Relaxed structures: SrCo2Al9

In SrCo2Al9, one Co atom in 4 was replaced by Fe or Ni. All runs used one cell of 24 atoms, in which the atoms and the lattice relaxed.

SrCo2Al9 (P6/mmm), relaxed in r2SCAN+rVV10 (our DFT code):
{"group": "P6/mmm", "cell": {"a": 7.84, "c": 3.89}, "sites": [["Al", "3f", 0, 0.5, 0], ["Al", "6m", 0.215, 0.43, 0.5], ["Co", "2c", "1/3", "2/3", 0], ["Sr", "1a", 0, 0, 0]]}

SrCo2Al9 (P6/mmm), relaxed in HISS (our DFT code):
{"group": "P6/mmm", "cell": {"a": 7.807, "c": 3.87}, "sites": [["Al", "3f", 0, 0.5, 0], ["Al", "6m", 0.2151, 0.4303, 0.5], ["Co", "2c", "1/3", "2/3", 0], ["Sr", "1a", 0, 0, 0]]}

Fe substituting for Co in SrCo2Al9 (P6/mmm), 1 in 4, relaxed in r2SCAN (our DFT code):
{"group": "P-6m2", "cell": {"a": 7.877, "c": 7.771}, "sites": [["Al", "3j", 0.0001, 0.5001, 0], ["Al", "3k", 0.5001, 0.0002, 0.5], ["Al", "6n", 0.2151, 0.4303, 0.2513], ["Al", "6n", 0.4315, 0.2158, 0.2488], ["Co", "1c", "1/3", "2/3", 0], ["Co", "1d", "1/3", "2/3", 0.5], ["Co", "1f", "2/3", "1/3", 0.5], ["Fe", "1e", "2/3", "1/3", 0], ["Sr", "1a", 0, 0, 0], ["Sr", "1b", 0, 0, 0.5]]}

Fe substituting for Co in SrCo2Al9 (P6/mmm), 1 in 4, relaxed in PBEsol (our DFT code):
{"group": "P-6m2", "cell": {"a": 7.881, "c": 7.703}, "sites": [["Al", "3j", 0.0003, 0.5001, 0], ["Al", "3k", 0.5001, 0.0001, 0.5], ["Al", "6n", 0.2139, 0.4278, 0.2512], ["Al", "6n", 0.429, 0.2145, 0.2488], ["Co", "1c", "1/3", "2/3", 0], ["Co", "1d", "1/3", "2/3", 0.5], ["Co", "1f", "2/3", "1/3", 0.5], ["Fe", "1e", "2/3", "1/3", 0], ["Sr", "1a", 0, 0, 0], ["Sr", "1b", 0, 0, 0.5]]}

Fe substituting for Co in SrCo2Al9 (P6/mmm), 1 in 4, relaxed in BEEF-vdW (VASP):
{"group": "P-6m2", "cell": {"a": 7.936, "c": 7.763}, "sites": [["Al", "3j", 0.0002, 0.5001, 0], ["Al", "3k", 0.5001, 0.0001, 0.5], ["Al", "6n", 0.2133, 0.4266, 0.2512], ["Al", "6n", 0.4279, 0.2139, 0.2488], ["Co", "1c", "1/3", "2/3", 0], ["Co", "1d", "1/3", "2/3", 0.5], ["Co", "1f", "2/3", "1/3", 0.5], ["Fe", "1e", "2/3", "1/3", 0], ["Sr", "1a", 0, 0, 0], ["Sr", "1b", 0, 0, 0.5]]}

Fe substituting for Co in SrCo2Al9 (P6/mmm), 1 in 4, relaxed in r2SCAN+rVV10 (our DFT code):
{"group": "P-6m2", "cell": {"a": 7.866, "c": 7.755}, "sites": [["Al", "3j", 0.3335, 0.1667, 0], ["Al", "3k", 0.3331, 0.1666, 0.5], ["Al", "6n", 0.1179, 0.2358, 0.2489], ["Al", "6n", 0.5482, 0.0963, 0.2513], ["Co", "1b", 0, 0, 0.5], ["Co", "1e", "2/3", "1/3", 0], ["Co", "1f", "2/3", "1/3", 0.5], ["Fe", "1a", 0, 0, 0], ["Sr", "1c", "1/3", "2/3", 0], ["Sr", "1d", "1/3", "2/3", 0.5]]}

Fe substituting for Co in SrCo2Al9 (P6/mmm), 1 in 4, relaxed in HISS (our DFT code):
{"group": "P-6m2", "cell": {"a": 7.833, "c": 7.714}, "sites": [["Al", "3j", 0.3327, 0.1663, 0], ["Al", "3k", 0.3329, 0.1665, 0.5], ["Al", "6n", 0.1176, 0.2351, 0.249], ["Al", "6n", 0.5483, 0.0966, 0.2517], ["Co", "1b", 0, 0, 0.5], ["Co", "1e", "2/3", "1/3", 0], ["Co", "1f", "2/3", "1/3", 0.5], ["Fe", "1a", 0, 0, 0], ["Sr", "1c", "1/3", "2/3", 0], ["Sr", "1d", "1/3", "2/3", 0.5]]}

Fe substituting for Co in SrCo2Al9 (P6/mmm), 1 in 4, relaxed in HSE06 (our DFT code):
{"group": "P-6m2", "cell": {"a": 7.868, "c": 7.736}, "sites": [["Al", "3j", 0.333, 0.1665, 0], ["Al", "3k", 0.333, 0.1665, 0.5], ["Al", "6n", 0.1179, 0.2358, 0.2488], ["Al", "6n", 0.5479, 0.0958, 0.2516], ["Co", "1b", 0, 0, 0.5], ["Co", "1e", "2/3", "1/3", 0], ["Co", "1f", "2/3", "1/3", 0.5], ["Fe", "1a", 0, 0, 0], ["Sr", "1c", "1/3", "2/3", 0], ["Sr", "1d", "1/3", "2/3", 0.5]]}

Ni substituting for Co in SrCo2Al9 (P6/mmm), 1 in 4, relaxed in r2SCAN (our DFT code):
{"group": "P-6m2", "cell": {"a": 7.838, "c": 7.831}, "sites": [["Al", "3j", 0.3349, 0.1674, 0], ["Al", "3k", 0.3338, 0.1669, 0.5], ["Al", "6n", 0.1195, 0.239, 0.2524], ["Al", "6n", 0.5484, 0.0968, 0.2493], ["Co", "1b", 0, 0, 0.5], ["Co", "1e", "2/3", "1/3", 0], ["Co", "1f", "2/3", "1/3", 0.5], ["Ni", "1a", 0, 0, 0], ["Sr", "1c", "1/3", "2/3", 0], ["Sr", "1d", "1/3", "2/3", 0.5]]}

Ni substituting for Co in SrCo2Al9 (P6/mmm), 1 in 4, relaxed in PBEsol (our DFT code):
{"group": "P-6m2", "cell": {"a": 7.841, "c": 7.771}, "sites": [["Al", "3j", 0.0014, 0.5007, 0], ["Al", "3k", 0.0005, 0.5002, 0.5], ["Al", "6n", 0.214, 0.4281, 0.2494], ["Al", "6n", 0.4254, 0.2127, 0.2525], ["Co", "1c", "1/3", "2/3", 0], ["Co", "1d", "1/3", "2/3", 0.5], ["Co", "1f", "2/3", "1/3", 0.5], ["Ni", "1e", "2/3", "1/3", 0], ["Sr", "1a", 0, 0, 0], ["Sr", "1b", 0, 0, 0.5]]}

Ni substituting for Co in SrCo2Al9 (P6/mmm), 1 in 4, relaxed in BEEF-vdW (VASP):
{"group": "P-6m2", "cell": {"a": 7.896, "c": 7.835}, "sites": [["Al", "3j", 0.3348, 0.1674, 0], ["Al", "3k", 0.3338, 0.1669, 0.5], ["Al", "6n", 0.1212, 0.2423, 0.2525], ["Al", "6n", 0.5469, 0.0937, 0.2494], ["Co", "1b", 0, 0, 0.5], ["Co", "1e", "2/3", "1/3", 0], ["Co", "1f", "2/3", "1/3", 0.5], ["Ni", "1a", 0, 0, 0], ["Sr", "1c", "1/3", "2/3", 0], ["Sr", "1d", "1/3", "2/3", 0.5]]}

Ni substituting for Co in SrCo2Al9 (P6/mmm), 1 in 4, relaxed in r2SCAN+rVV10 (our DFT code):
{"group": "P-6m2", "cell": {"a": 7.828, "c": 7.814}, "sites": [["Al", "3j", 0.0015, 0.5007, 0], ["Al", "3k", 0.0005, 0.5002, 0.5], ["Al", "6n", 0.2148, 0.4297, 0.2493], ["Al", "6n", 0.4271, 0.2136, 0.2524], ["Co", "1c", "1/3", "2/3", 0], ["Co", "1d", "1/3", "2/3", 0.5], ["Co", "1f", "2/3", "1/3", 0.5], ["Ni", "1e", "2/3", "1/3", 0], ["Sr", "1a", 0, 0, 0], ["Sr", "1b", 0, 0, 0.5]]}

Ni substituting for Co in SrCo2Al9 (P6/mmm), 1 in 4, relaxed in HISS (our DFT code):
{"group": "P-6m2", "cell": {"a": 7.795, "c": 7.784}, "sites": [["Al", "3j", 0.3357, 0.1679, 0], ["Al", "3k", 0.3339, 0.167, 0.5], ["Al", "6n", 0.1199, 0.2398, 0.253], ["Al", "6n", 0.5482, 0.0964, 0.2494], ["Co", "1b", 0, 0, 0.5], ["Co", "1e", "2/3", "1/3", 0], ["Co", "1f", "2/3", "1/3", 0.5], ["Ni", "1a", 0, 0, 0], ["Sr", "1c", "1/3", "2/3", 0], ["Sr", "1d", "1/3", "2/3", 0.5]]}

Ni substituting for Co in SrCo2Al9 (P6/mmm), 1 in 4, relaxed in HSE06 (our DFT code):
{"group": "P-6m2", "cell": {"a": 7.829, "c": 7.807}, "sites": [["Al", "3j", 0.3354, 0.1677, 0], ["Al", "3k", 0.3339, 0.1669, 0.5], ["Al", "6n", 0.1202, 0.2404, 0.2528], ["Al", "6n", 0.5479, 0.0958, 0.2494], ["Co", "1b", 0, 0, 0.5], ["Co", "1e", "2/3", "1/3", 0], ["Co", "1f", "2/3", "1/3", 0.5], ["Ni", "1a", 0, 0, 0], ["Sr", "1c", "1/3", "2/3", 0], ["Sr", "1d", "1/3", "2/3", 0.5]]}
